Crystal record: Cr2Ir3 (I4/mmm)

This crystal was built from Cr2Rh3 (I4/mmm) by replacing Rh by Ir.

PBEsol: plane-wave DFT (VASP), gave the structure
SevenNet-l3i5: machine-learned potential, relaxed for itself
r2SCAN: meta-GGA DFT (VASP), relaxed for itself

Computing times, on virtual CPUs of a shared Intel Xeon server
Method | k-points | One run
PBEsol (VASP) | 14×14×14 | 3.2 min on 1 CPU
r2SCAN (VASP) | 14×14×14 | 89 s on 8 CPUs
SevenNet-l3i5 | n/a | under 1 s on 1 CPU
One run is the wall time to compute the 5-atom cell from scratch, at fixed geometry with those k-points, plus any analysis of its bands, orbitals and charges, which differs between methods.

The properties listed below are for a state with no moment on Cr. The density of states is a broadened average over interpolated bands, and can be 20% or more from the value at the Fermi level itself.

data_Cr2Ir3
_symmetry_space_group_name_H-M 'I4/mmm'
_symmetry_Int_Tables_number 139
_cell_length_a 2.662
_cell_length_b 2.662
_cell_length_c 18.346
_cell_angle_alpha 90
_cell_angle_beta 90
_cell_angle_gamma 90
loop_
_atom_site_label
_atom_site_fract_x
_atom_site_fract_y
_atom_site_fract_z
Cr1 0 0 0.4006
Ir1 0 0 0
Ir2 0 0 0.1937

At 0 K, SevenNet-l3i5 finds no imaginary vibration in a supercell of 80 atoms.

Formation energy (eV/atom): PBEsol gives −0.172, SevenNet-l3i5 gives −0.211, r2SCAN gives −0.049
Volume per atom (Å³): PBEsol gives 13.00, SevenNet-l3i5 gives 13.48, r2SCAN gives 13.17
Bulk modulus (GPa): SevenNet-l3i5 gives 289
Density of states at E_F (states/eV per atom): PBEsol gives 0.92, r2SCAN gives 0.87

It has no band gap in PBEsol, and the states at the Fermi level are mainly Cr d and Ir d.